Relaxed structures: YZr3Al8

In YZr3Al8, every Y atom was replaced by La or Lu. Each began in the structure of YZr3Al8, and the atoms and the lattice relaxed within its symmetry.

YZr3Al8 (P3m1), relaxed in N12 (VASP):
{"group": "P3m1", "cell": {"a": 5.305, "c": 8.851}, "sites": [["Al", "1c", "2/3", "1/3", 0.4355], ["Al", "1c", "2/3", "1/3", 0.9339], ["Al", "3d", 0.0076, 0.5038, 0.1895], ["Al", "3d", 0.3264, 0.1632, 0.6813], ["Y", "1a", 0, 0, 0.0006], ["Zr", "1a", 0, 0, 0.3719], ["Zr", "1b", "1/3", "2/3", 0.5004], ["Zr", "1b", "1/3", "2/3", 0.8619]]}

YZr3Al8 (P3m1), relaxed in AM05 (Quantum ESPRESSO):
{"group": "P3m1", "cell": {"a": 5.298, "c": 8.845}, "sites": [["Al", "1c", "2/3", "1/3", 0.4361], ["Al", "1c", "2/3", "1/3", 0.9336], ["Al", "3d", 0.0076, 0.5038, 0.1906], ["Al", "3d", 0.3264, 0.1632, 0.6805], ["Y", "1a", 0, 0, 0.0001], ["Zr", "1a", 0, 0, 0.3713], ["Zr", "1b", "1/3", "2/3", 0.5004], ["Zr", "1b", "1/3", "2/3", 0.8619]]}

YZr3Al8 (P3m1), relaxed in r2SCAN+D3(BJ) (our DFT code):
{"group": "P3m1", "cell": {"a": 5.299, "c": 8.843}, "sites": [["Al", "1c", "2/3", "1/3", 0.4361], ["Al", "1c", "2/3", "1/3", 0.9335], ["Al", "3d", 0.0074, 0.5037, 0.1908], ["Al", "3d", 0.3265, 0.1632, 0.6804], ["Y", "1a", 0, 0, 0.0001], ["Zr", "1a", 0, 0, 0.3712], ["Zr", "1b", "1/3", "2/3", 0.5004], ["Zr", "1b", "1/3", "2/3", 0.8618]]}

YZr3Al8 (P3m1), relaxed in HSE06 (our DFT code):
{"group": "P3m1", "cell": {"a": 5.32, "c": 8.904}, "sites": [["Al", "1c", "2/3", "1/3", 0.4364], ["Al", "1c", "2/3", "1/3", 0.9333], ["Al", "3d", 0.0077, 0.5039, 0.1917], ["Al", "3d", 0.326, 0.163, 0.68], ["Y", "1a", 0, 0, 0.0004], ["Zr", "1a", 0, 0, 0.3709], ["Zr", "1b", "1/3", "2/3", 0.5008], ["Zr", "1b", "1/3", "2/3", 0.8597]]}

YZr3Al8 (P3m1), relaxed in HSE12s+SOC (our DFT code):
{"group": "P3m1", "cell": {"a": 5.319, "c": 8.902}, "sites": [["Al", "1c", "2/3", "1/3", 0.4364], ["Al", "1c", "2/3", "1/3", 0.9333], ["Al", "3d", 0.0077, 0.5038, 0.1917], ["Al", "3d", 0.326, 0.163, 0.68], ["Y", "1a", 0, 0, 0.0005], ["Zr", "1a", 0, 0, 0.3709], ["Zr", "1b", "1/3", "2/3", 0.5009], ["Zr", "1b", "1/3", "2/3", 0.8598]]}

LaZr3Al8 (P3m1), relaxed in PBEsol (our DFT code):
{"group": "P3m1", "cell": {"a": 5.33, "c": 9.037}, "sites": [["Al", "1c", "2/3", "1/3", 0.4389], ["Al", "1c", "2/3", "1/3", 0.9301], ["Al", "3d", 0.0063, 0.5032, 0.199], ["Al", "3d", 0.3266, 0.1633, 0.676], ["La", "1a", 0, 0, 0.999], ["Zr", "1a", 0, 0, 0.3713], ["Zr", "1b", "1/3", "2/3", 0.5008], ["Zr", "1b", "1/3", "2/3", 0.8516]]}

LaZr3Al8 (P3m1), relaxed in AM05 (Quantum ESPRESSO):
{"group": "P3m1", "cell": {"a": 5.332, "c": 9.025}, "sites": [["Al", "1c", "2/3", "1/3", 0.4386], ["Al", "1c", "2/3", "1/3", 0.9303], ["Al", "3d", 0.0063, 0.5031, 0.1984], ["Al", "3d", 0.3268, 0.1634, 0.6762], ["La", "1a", 0, 0, 0.9991], ["Zr", "1a", 0, 0, 0.3715], ["Zr", "1b", "1/3", "2/3", 0.5007], ["Zr", "1b", "1/3", "2/3", 0.8527]]}

LaZr3Al8 (P3m1), relaxed in r2SCAN+D3(BJ) (our DFT code):
{"group": "P3m1", "cell": {"a": 5.33, "c": 9.045}, "sites": [["Al", "1c", "2/3", "1/3", 0.4388], ["Al", "1c", "2/3", "1/3", 0.9295], ["Al", "3d", 0.0059, 0.503, 0.1996], ["Al", "3d", 0.327, 0.1635, 0.6756], ["La", "1a", 0, 0, 0.9991], ["Zr", "1a", 0, 0, 0.3713], ["Zr", "1b", "1/3", "2/3", 0.501], ["Zr", "1b", "1/3", "2/3", 0.8515]]}

LaZr3Al8 (P3m1), relaxed in HSE06 (our DFT code):
{"group": "P3m1", "cell": {"a": 5.351, "c": 9.127}, "sites": [["Al", "1c", "2/3", "1/3", 0.4393], ["Al", "1c", "2/3", "1/3", 0.9288], ["Al", "3d", 0.0061, 0.503, 0.2012], ["Al", "3d", 0.3264, 0.1632, 0.6752], ["La", "1a", 0, 0, 0.9993], ["Zr", "1a", 0, 0, 0.3713], ["Zr", "1b", "1/3", "2/3", 0.5013], ["Zr", "1b", "1/3", "2/3", 0.8475]]}

LuZr3Al8 (P3m1), relaxed in PBEsol (our DFT code):
{"group": "P3m1", "cell": {"a": 5.278, "c": 8.786}, "sites": [["Al", "1c", "2/3", "1/3", 0.4354], ["Al", "1c", "2/3", "1/3", 0.9346], ["Al", "3d", 0.008, 0.504, 0.1882], ["Al", "3d", 0.326, 0.163, 0.6821], ["Lu", "1a", 0, 0, 0.0005], ["Zr", "1a", 0, 0, 0.3702], ["Zr", "1b", "1/3", "2/3", 0.5005], ["Zr", "1b", "1/3", "2/3", 0.8647]]}

LuZr3Al8 (P3m1), relaxed in N12 (VASP):
{"group": "P3m1", "cell": {"a": 5.29, "c": 8.804}, "sites": [["Al", "1c", "2/3", "1/3", 0.4349], ["Al", "1c", "2/3", "1/3", 0.9347], ["Al", "3d", 0.0078, 0.5039, 0.1877], ["Al", "3d", 0.3262, 0.1631, 0.6823], ["Lu", "1a", 0, 0, 0.0006], ["Zr", "1a", 0, 0, 0.3712], ["Zr", "1b", "1/3", "2/3", 0.5004], ["Zr", "1b", "1/3", "2/3", 0.8649]]}

LuZr3Al8 (P3m1), relaxed in r2SCAN+D3(BJ) (our DFT code):
{"group": "P3m1", "cell": {"a": 5.277, "c": 8.773}, "sites": [["Al", "1c", "2/3", "1/3", 0.4352], ["Al", "1c", "2/3", "1/3", 0.9345], ["Al", "3d", 0.0078, 0.5039, 0.188], ["Al", "3d", 0.3262, 0.1631, 0.6822], ["Lu", "1a", 0, 0, 0.0005], ["Zr", "1a", 0, 0, 0.3703], ["Zr", "1b", "1/3", "2/3", 0.5004], ["Zr", "1b", "1/3", "2/3", 0.8651]]}

LuZr3Al8 (P3m1), relaxed in HSE06 (our DFT code):
{"group": "P3m1", "cell": {"a": 5.305, "c": 8.845}, "sites": [["Al", "1c", "2/3", "1/3", 0.4356], ["Al", "1c", "2/3", "1/3", 0.9343], ["Al", "3d", 0.0081, 0.504, 0.1893], ["Al", "3d", 0.3259, 0.1629, 0.6814], ["Lu", "1a", 0, 0, 0.0008], ["Zr", "1a", 0, 0, 0.3703], ["Zr", "1b", "1/3", "2/3", 0.5008], ["Zr", "1b", "1/3", "2/3", 0.8629]]}

LuZr3Al8 (P3m1), relaxed in HSE12s+SOC (our DFT code):
{"group": "P3m1", "cell": {"a": 5.305, "c": 8.844}, "sites": [["Al", "1c", "2/3", "1/3", 0.4356], ["Al", "1c", "2/3", "1/3", 0.9342], ["Al", "3d", 0.008, 0.504, 0.1894], ["Al", "3d", 0.326, 0.163, 0.6813], ["Lu", "1a", 0, 0, 0.0008], ["Zr", "1a", 0, 0, 0.3703], ["Zr", "1b", "1/3", "2/3", 0.5008], ["Zr", "1b", "1/3", "2/3", 0.8629]]}
